Relaxed structures: CdZn4SeTe4

One point defect at a time was put into CdZn4SeTe4: Te vacancy (site 1 of 4); Te vacancy (site 4 of 4). The perfect cell has 30 atoms. Its lattice was held, and the atoms relaxed.

CdZn4SeTe4 (Cm), relaxed in HSE06:
{"group": "Cm", "cell": {"a": 7.514, "b": 4.338, "c": 17.974, "beta": 98.01}, "sites": [["Cd", "2a", 0.0977, 0, 0.2924], ["Se", "2a", 0.1482, 0.5, 0.9449], ["Te", "2a", 0.0447, 0, 0.1344], ["Te", "2a", 0.2523, 0, 0.757], ["Te", "2a", 0.3525, 0.5, 0.5577], ["Te", "2a", 0.4532, 0, 0.3589], ["Zn", "2a", 0.0025, 0.5, 0.5077], ["Zn", "2a", 0.1945, 0.5, 0.0837], ["Zn", "2a", 0.3021, 0, 0.9064], ["Zn", "2a", 0.4023, 0.5, 0.7069]]}

A neutral Te vacancy (site 1 of 4) in CdZn4SeTe4 (Cm), 30-atom cell, relaxed in HSE06:
29
Lattice="6.5076 -3.7572 0 -6.5076 -3.7572 0 0 2.5048 -17.7991" pbc="T T T"
Zn -1.704 -3.465 -16.421
Zn -0.467 0.292 -16.421
Zn 2.168 -3.274 -15.806
Te 0.024 -4.98 -15.239
Te -2.195 -1.222 -15.239
Cd 2.168 -1.764 -13.558
Cd -0.014 -5.192 -12.29
Cd -2.157 -1.435 -12.29
Te -4.339 -2.989 -11.64
Te 0.205 -2.57 -11.474
Te 4.131 -2.57 -11.474
Zn -4.339 -2.666 -8.961
Zn 0.043 -2.576 -8.823
Zn 4.293 -2.576 -8.823
Te 2.168 -3.89 -7.911
Te -2.158 -3.818 -7.916
Te -0.013 -0.061 -7.916
Zn -2.183 -3.742 -5.253
Zn 0.012 0.015 -5.253
Zn 2.168 -3.752 -5.25
Te 0.001 -4.988 -4.313
Te -2.172 -1.231 -4.313
Te 2.168 -1.22 -4.271
Zn 0.074 -4.945 -1.66
Zn -2.245 -1.188 -1.66
Zn 2.168 -1.029 -1.58
Se 0.001 -2.406 -0.97
Se 4.336 -2.406 -0.97
Se 2.168 -6.073 -0.692

A neutral Te vacancy (site 1 of 4) in CdZn4SeTe4 (Cm), 30-atom cell, relaxed in PBEsol:
29
Lattice="6.426 -3.7101 0 -6.426 -3.7101 0 0 2.4734 -17.5795" pbc="T T T"
Zn -1.697 -3.426 -16.2
Zn -0.446 0.284 -16.2
Zn 2.141 -3.272 -15.664
Te 0.035 -4.908 -15.022
Te -2.179 -1.198 -15.022
Cd 2.141 -1.716 -13.501
Cd -0.013 -5.114 -12.104
Cd -2.13 -1.404 -12.104
Te -4.285 -2.985 -11.505
Te 0.248 -2.5 -11.34
Te 4.035 -2.5 -11.34
Zn -4.285 -2.631 -8.855
Zn 0.044 -2.542 -8.721
Zn 4.238 -2.542 -8.721
Te -2.128 -3.768 -7.824
Te 2.141 -3.845 -7.817
Te -0.016 -0.058 -7.824
Zn -2.151 -3.698 -5.188
Zn 2.141 -3.709 -5.182
Zn 0.007 0.013 -5.188
Te 0 -4.931 -4.254
Te -2.144 -1.221 -4.254
Te 2.141 -1.209 -4.224
Zn 0.058 -4.89 -1.623
Zn -2.202 -1.18 -1.623
Zn 2.141 -1.028 -1.558
Se 0.007 -2.385 -0.954
Se 4.276 -2.385 -0.954
Se 2.141 -6.006 -0.681

A neutral Te vacancy (site 1 of 4) in CdZn4SeTe4 (Cm), 30-atom cell, relaxed in r2SCAN:
29
Lattice="6.4759 -3.7389 0 -6.4759 -3.7389 0 0 2.4926 -17.7363" pbc="T T T"
Zn -1.694 -3.447 -16.37
Zn -0.467 0.292 -16.37
Zn 2.158 -3.263 -15.763
Te 0.024 -4.954 -15.188
Te -2.184 -1.215 -15.188
Cd 2.158 -1.749 -13.555
Cd -0.017 -5.163 -12.24
Cd -2.143 -1.424 -12.24
Te -4.318 -2.98 -11.593
Te 0.218 -2.548 -11.424
Te 4.098 -2.548 -11.424
Zn -4.318 -2.65 -8.926
Zn 0.042 -2.564 -8.788
Zn 4.274 -2.564 -8.788
Te 2.158 -3.87 -7.877
Te -2.148 -3.799 -7.885
Te -0.012 -0.061 -7.885
Zn -2.17 -3.726 -5.233
Zn 2.158 -3.737 -5.227
Zn 0.01 0.013 -5.233
Te 0.001 -4.967 -4.294
Te -2.161 -1.228 -4.294
Te 2.158 -1.216 -4.257
Zn 0.071 -4.925 -1.651
Zn -2.231 -1.186 -1.651
Zn 2.158 -1.026 -1.578
Se 0.004 -2.399 -0.967
Se 4.311 -2.399 -0.967
Se 2.158 -6.045 -0.689

A neutral Te vacancy (site 4 of 4) in CdZn4SeTe4 (Cm), 30-atom cell, relaxed in HSE06:
29
Lattice="6.5076 -3.7572 0 -6.5076 -3.7572 0 0 2.5048 -17.7991" pbc="T T T"
Zn 2.153 -3.758 -16.378
Zn -2.224 -3.779 -16.306
Zn 0.022 -0.022 -16.306
Te -0.014 -5.016 -15.417
Te -2.188 -1.259 -15.417
Te 2.153 -1.267 -15.343
Cd 0.006 -4.972 -12.61
Cd -2.208 -1.215 -12.61
Cd 2.153 -1.15 -12.539
Te -0.015 -2.458 -11.404
Te 4.321 -2.458 -11.404
Te -4.355 -2.404 -11.292
Zn 0.053 -2.464 -8.775
Zn 4.253 -2.464 -8.775
Zn -4.355 -2.248 -8.622
Te -2.187 -3.675 -7.923
Te -0.014 0.082 -7.923
Te 2.153 -3.559 -7.558
Zn -1.663 -3.549 -5.408
Zn -0.539 0.208 -5.408
Zn 2.153 -3.337 -4.669
Te 0.017 -5.092 -4.235
Te -2.219 -1.335 -4.235
Zn 2.153 -2.275 -2.402
Zn -0.026 -5.119 -1.506
Zn -2.175 -1.362 -1.506
Se -0.038 -2.653 -0.978
Se 4.344 -2.653 -0.978
Se -4.355 -2.49 -1.009

A neutral Te vacancy (site 4 of 4) in CdZn4SeTe4 (Cm), 30-atom cell, relaxed in PBEsol (doubtful: this method may have relaxed the cell to another structure than the given one):
29
Lattice="6.426 -3.7101 0 -6.426 -3.7101 0 0 2.4734 -17.5795" pbc="T T T"
Zn 2.126 -3.898 -16.238
Zn -2.179 -3.84 -16.115
Zn 0.005 -0.13 -16.115
Te -0.014 -5.068 -15.235
Te -2.16 -1.358 -15.235
Te 2.126 -1.404 -15.244
Cd 2.126 -1.204 -12.453
Cd 0.02 -4.948 -12.447
Cd -2.195 -1.238 -12.447
Te -0.013 -2.455 -11.264
Te 4.265 -2.455 -11.264
Te -4.3 -2.447 -11.154
Zn 0.08 -2.413 -8.652
Zn 4.171 -2.413 -8.652
Zn -4.3 -2.159 -8.506
Te -2.163 -3.588 -7.838
Te -0.011 0.122 -7.838
Te 2.126 -3.471 -7.417
Zn -1.685 -3.394 -5.338
Zn -0.489 0.316 -5.338
Zn 2.126 -2.894 -4.321
Te 0.077 -4.87 -4.206
Te -2.251 -1.16 -4.206
Zn 2.126 -1.676 -2.112
Zn -0.046 -5.17 -1.576
Zn -2.128 -1.46 -1.576
Se -4.3 -2.751 -1.12
Se -0.018 -2.694 -0.976
Se 4.27 -2.694 -0.976

A neutral Te vacancy (site 4 of 4) in CdZn4SeTe4 (Cm), 30-atom cell, relaxed in r2SCAN:
29
Lattice="6.4759 -3.7389 0 -6.4759 -3.7389 0 0 2.4926 -17.7363" pbc="T T T"
Zn -2.215 -3.764 -16.263
Zn 2.142 -3.746 -16.332
Zn 0.024 -0.026 -16.263
Te -0.016 -4.996 -15.381
Te -2.175 -1.257 -15.381
Te 2.142 -1.267 -15.304
Cd 0.006 -4.949 -12.576
Cd -2.197 -1.21 -12.576
Cd 2.142 -1.138 -12.501
Te -0.015 -2.447 -11.347
Te 4.299 -2.447 -11.347
Te -4.333 -2.388 -11.231
Zn 0.052 -2.449 -8.73
Zn 4.233 -2.449 -8.73
Zn -4.333 -2.231 -8.575
Te -2.178 -3.655 -7.883
Te -0.013 0.084 -7.883
Te 2.142 -3.534 -7.515
Zn -1.658 -3.536 -5.38
Zn -0.533 0.203 -5.38
Zn 2.142 -3.301 -4.641
Te 0.023 -5.066 -4.216
Te -2.214 -1.327 -4.216
Zn 2.142 -2.257 -2.406
Zn -0.024 -5.098 -1.508
Zn -2.167 -1.359 -1.508
Se -0.032 -2.638 -0.984
Se 4.317 -2.638 -0.984
Se -4.333 -2.496 -1.015
